Mg5HgO6 (P-3m1)

Mg5HgO6 was built from Mg5ZnO6 (P-3m1; itself made from MgO by substitution) by replacing Zn by Hg.

r2SCAN: meta-GGA DFT (our DFT code), gave the structure
HSE06: hybrid DFT (our DFT code), at the r2SCAN geometry
PBEsol: plane-wave DFT (our DFT code), relaxed for itself

Computing times, on virtual CPUs of a shared AMD EPYC server
Method | k-points | One run
r2SCAN (our DFT code) | 10×10×2 | 27 s on 1 CPU
r2SCAN (VASP) | 10×10×2 | not given
PBEsol (our DFT code) | 10×10×2 | 19 s on 1 CPU
mTASK (VASP) | 10×10×2 | not given
rSCAN (VASP) | 10×10×2 | not given
DD-r2SCANH (VASP) | 6×6×1 | not given
HSE06 (our DFT code) | 5×5×1 | 26 s on 1 CPU
One run is the wall time to compute the 12-atom cell from scratch, at fixed geometry with those k-points, plus any analysis of its bands, orbitals and charges, which differs between methods. One run of DD-r2SCANH (VASP) leaves out the run for its permittivity. Semilocal runs correct the energies, forces and stresses of HSE06 (our DFT code) for a coarse k-mesh, and a single run's time leaves them out.

A machine-learned potential finds that this structure, once disturbed, distorts and gains at least 49 meV per atom. Spin-orbit coupling is left out of the properties listed below, though the crystal holds Hg. The HSE06 k-mesh is coarse, which can put its gap about 0.05 eV off.

Property | Method and value
Band gap (eV) | r2SCAN gives 1.79, HSE06 gives 2.66, PBEsol gives 1.43
Formation energy (eV/atom) | r2SCAN gives −2.469, PBEsol gives −2.303
Volume per atom (Å³) | r2SCAN gives 10.10, PBEsol gives 10.13
Harmonic-mean electron mass (m_e) | r2SCAN gives 0.625, HSE06 gives 0.665, PBEsol gives 0.483
Harmonic-mean hole mass (m_e) | PBEsol gives 1.13
Long-wavelength refractive index | PBEsol gives 2.08

In r2SCAN the gap is nearly direct; the valence edge is mainly O p; the conduction edge is mainly O p and Hg s. Local-orbital LDA in the program CP2K disagrees on the harmonic-mean hole mass, giving 2.98 m_e. The hybrid DD-r2SCANH in the program VASP disagrees on the band gap, giving 3.69 eV.

At 0 K, PBEsol finds it unstable against strain.

The crystal is trigonal, P-3m1 (No. 164), with a = 3.028 Å, c = 15.261 Å. Its sites are O 2d (2/3, 1/3, 0.0790), 2c (0, 0, 0.2370), 2d (1/3, 2/3, 0.3906); Mg 2d (1/3, 2/3, 0.1581), 1a (0, 0, 0), 2d (2/3, 1/3, 0.3166); Hg 1b (0, 0, 1/2). Mg has 6 O at 2.08 to 2.13 Å; Hg has 6 O at 2.42 Å.